Relaxed structures: YScAlN3

Films of YScAlN3 with (100) faces were cut to different thicknesses. Each has the bulk's composition, and bare surfaces. Indices refer to the conventional cell of the ordered crystal (C2/m). The in-plane lattice was held at the bulk's, and all atoms relaxed.

The (100) surface of YScAlN3 (C2/m), 4.8 Å film, relaxed in PBE (GPAW):
12
Lattice="9.0459 0 0 0 3.2159 0 0 0 16.3003" pbc="T T F"
Y 4.105 1.608 6.261
N 1.907 1.608 6.646
N 7.24 1.608 6.753
Al 0.01 1.608 7.011
N 4.351 0 7.773
Sc 2.194 0 8.15
Sc 6.717 0 8.15
N 0.038 0 8.528
Al 4.378 1.608 9.29
N 6.195 1.608 9.547
N 2.482 1.608 9.654
Y 0.284 1.608 10.039

The (100) surface of YScAlN3 (C2/m), 9.6 Å film, relaxed in PBE (GPAW):
24
Lattice="9.0459 0 0 0 3.2159 0 0 0 21.0976" pbc="T T F"
Y 4.738 1.608 5.959
N 1.53 1.608 6.462
N 6.844 1.608 6.557
Al 8.735 1.608 6.873
N 4.35 0 7.295
Sc 2.151 0 7.537
Sc 6.496 0 7.989
N 8.778 0 8.114
Y 0.072 1.608 9.749
N 6.23 1.608 9.68
N 2.409 1.608 9.771
Al 4.315 1.608 10.162
Al 2.267 0 10.936
N 4.174 0 11.327
Y 6.511 0 11.348
N 0.353 0 11.417
N 6.851 1.608 12.984
Sc 0.087 1.608 13.108
Sc 4.431 1.608 13.56
N 2.232 1.608 13.803
Al 6.894 0 14.224
N 8.784 0 14.54
N 5.053 0 14.636
Y 1.844 0 15.138

The (100) surface of YScAlN3 (C2/m), 14.4 Å film, relaxed in PBE (GPAW):
36
Lattice="9.0459 0 0 0 3.2159 0 0 0 25.8949" pbc="T T F"
Y 4.706 1.608 5.992
N 1.55 1.608 6.484
N 6.837 1.608 6.529
Al 8.737 1.608 6.848
N 4.341 0 7.34
Sc 2.157 0 7.576
Sc 6.516 0 7.97
N 8.777 0 8.085
N 6.185 1.608 9.631
Y 0.176 1.608 9.694
N 2.384 1.608 9.862
Al 4.282 1.608 10.048
N 4.258 0 11.347
Y 6.63 0 11.258
Al 2.228 0 11.391
N 9.015 0 11.389
N 2.166 1.608 12.847
Sc 4.389 1.608 12.947
Sc 8.912 1.608 12.947
N 6.611 1.608 13.047
N 4.519 0 14.548
Al 6.549 0 14.504
N 8.808 0 14.506
Y 2.148 0 14.637
Al 4.496 1.608 15.847
N 6.393 1.608 16.033
Y 8.601 1.608 16.201
N 2.593 1.608 16.264
N 0 0 17.81
Sc 2.261 0 17.925
Sc 6.62 0 18.319
N 4.436 0 18.555
Al 0.04 1.608 19.047
N 1.94 1.608 19.366
N 7.227 1.608 19.411
Y 4.071 1.608 19.903
